Relaxed structures: AuCl3

Biaxial strain was applied to AuCl3 in the (001) plane. Positive strain is tensile. The atoms and the rest of the lattice relaxed, so that the only stress is the imposed one.

AuCl3 (P21/c), +1% biaxial strain in the (001) plane, relaxed in r2SCAN+D3(BJ) (VASP):
{"group": "P2_1/c", "cell": {"a": 6.537, "b": 11.046, "c": 6.303, "beta": 113.26}, "sites": [["Au", "4e", 0.0362, 0.588, 0.7389], ["Cl", "4e", 0.1973, 0.1604, 0.6041], ["Cl", "4e", 0.2616, 0.5057, 0.5625], ["Cl", "4e", 0.3317, 0.6714, 0.0262]]}

AuCl3 (P21/c), +2% biaxial strain in the (001) plane, relaxed in r2SCAN+D3(BJ) (VASP):
{"group": "P2_1/c", "cell": {"a": 6.602, "b": 11.155, "c": 6.256, "beta": 113.69}, "sites": [["Au", "4e", 0.0372, 0.588, 0.74], ["Cl", "4e", 0.193, 0.16, 0.6017], ["Cl", "4e", 0.2595, 0.5066, 0.5623], ["Cl", "4e", 0.3322, 0.6717, 0.0284]]}

AuCl3 (P21/c), +2% biaxial strain in the (001) plane, relaxed in rev-vdW-DF2 (VASP):
{"group": "P2_1/c", "cell": {"a": 6.551, "b": 11.19, "c": 6.323, "beta": 114.67}, "sites": [["Au", "4e", 0.0414, 0.5884, 0.7409], ["Cl", "4e", 0.1904, 0.1587, 0.5993], ["Cl", "4e", 0.2632, 0.5091, 0.5599], ["Cl", "4e", 0.3446, 0.6748, 0.0287]]}

AuCl3 (P21/c), +3% biaxial strain in the (001) plane, relaxed in r2SCAN+D3(BJ) (VASP):
{"group": "P2_1/c", "cell": {"a": 6.666, "b": 11.265, "c": 6.219, "beta": 114.25}, "sites": [["Au", "4e", 0.0393, 0.588, 0.7411], ["Cl", "4e", 0.1868, 0.1597, 0.5988], ["Cl", "4e", 0.2575, 0.5076, 0.5611], ["Cl", "4e", 0.3348, 0.672, 0.0296]]}

AuCl3 (P21/c), +3% biaxial strain in the (001) plane, relaxed in rev-vdW-DF2 (VASP):
{"group": "P2_1/c", "cell": {"a": 6.616, "b": 11.299, "c": 6.276, "beta": 115.12}, "sites": [["Au", "4e", 0.042, 0.5884, 0.7419], ["Cl", "4e", 0.1869, 0.1585, 0.5976], ["Cl", "4e", 0.2612, 0.51, 0.56], ["Cl", "4e", 0.3444, 0.6751, 0.0309]]}

AuCl3 (P21/c), +3% biaxial strain in the (001) plane, other dimensions held, relaxed in r2SCAN+D3(BJ) (VASP):
{"group": "P2_1/c", "cell": {"a": 6.665, "b": 11.265, "c": 6.409, "beta": 113.84}, "sites": [["Au", "4e", 0.0395, 0.587, 0.736], ["Cl", "4e", 0.1862, 0.159, 0.6077], ["Cl", "4e", 0.257, 0.5058, 0.5598], ["Cl", "4e", 0.3336, 0.6701, 0.0162]]}

AuCl3 (P21/c), +3% biaxial strain in the (001) plane, other dimensions held, relaxed in rev-vdW-DF2 (VASP):
{"group": "P2_1/c", "cell": {"a": 6.616, "b": 11.299, "c": 6.475, "beta": 114.59}, "sites": [["Au", "4e", 0.0413, 0.5874, 0.7362], ["Cl", "4e", 0.188, 0.158, 0.6083], ["Cl", "4e", 0.261, 0.5075, 0.56], ["Cl", "4e", 0.3415, 0.6729, 0.0169]]}
